Tetragonal Eu2WB2 from first principles

The starting structure is that of Pr2WC2 (P42/mnm), with Pr replaced by Eu, and C replaced by B.

Method
VASP relaxed the atoms and the lattice in PBE+U, with PBE PAW potentials (B, Eu, W_sv), a 520 eV cutoff, Gaussian smearing of 0.1 eV, U = 6 eV on Eu f and 5×5×3 k-points along the computed cell's own vectors. The spins are collinear and spin–orbit coupling is left out, so no moment has an orbital part. An atom's moment is the part within a sphere round it, so the atoms' moments needn't add up to the cell's. In a test, a search of spin orders like the one below ended with antiparallel spins for three in four known antiferromagnets, and with parallel ones for seven in eight ferromagnets.

Computing times, on virtual CPUs of a shared server
Method | k-points | Work | Runs | Total CPU time
PBE+U (VASP) | 5×5×3 | 1 cell of 20 atoms, relaxed | 6 | 19 h
A total includes any relaxation, mostly from another method's geometry, and further runs for band edges, spin states, other properties or references, whose cells and meshes can differ.

The PBE+U formation energy is against the pure elements, each relaxed by the same method, and has no fitted corrections. In a test on known compounds, such values lay typically 0.05 eV per atom from measured enthalpies, and over 0.18 in one case of ten.

Structure
The crystal is tetragonal (P42/mnm). Its 20-atom cell in extended XYZ format, in Å:
20
Lattice="6.0987 0 0 0 6.0987 0 0 0 11.2287" pbc="T T T"
B 0 0 9.798
B 3.049 3.049 7.045
B 3.049 3.049 4.183
B 3.049 0 0
B 3.049 0 5.614
B 0 3.049 0
B 0 3.049 5.614
B 0 0 1.431
Eu 1.897 4.202 1.746
Eu 4.202 1.897 9.483
Eu 4.946 4.946 3.868
Eu 1.152 1.152 7.36
Eu 4.202 1.897 1.746
Eu 1.897 4.202 9.483
Eu 1.152 1.152 3.868
Eu 4.946 4.946 7.36
W 4.111 1.987 5.614
W 1.987 4.111 5.614
W 5.037 5.037 0
W 1.062 1.062 0

Spin moments in μB, in the same order of atoms:
PBE+U: −0.01 −0.01 −0.01 −0.02 −0.02 −0.02 −0.02 −0.01 6.74 6.74 6.74 6.74 6.74 6.74 6.74 6.74 −0.03 −0.03 −0.03 −0.03

Results
Property | Method and value
Net spin moment of the 20-atom cell | PBE+U gives 57.71 μB
Formation energy | PBE+U gives 0.255 eV/atom
Volume | PBE+U gives 20.88 Å³ per atom

In PBE+U the state given has parallel spins, and no gap or one of under 0.1 eV. Its spins started with sizes of 7 μB on Eu. The crystal was first relaxed from a start with parallel spins, and two other patterns of signs were then tried at that geometry. The first state is the one given. The nearest other had antiparallel spins that cancel, and lay 6 meV per atom of Eu above it. So small a difference leaves the true order open. The relaxation kept the symmetry of the atoms and their starting spins. Any distortions of under 0.02 Å were then averaged out.

As the formation energy is positive, the crystal is unstable against its elements in this method.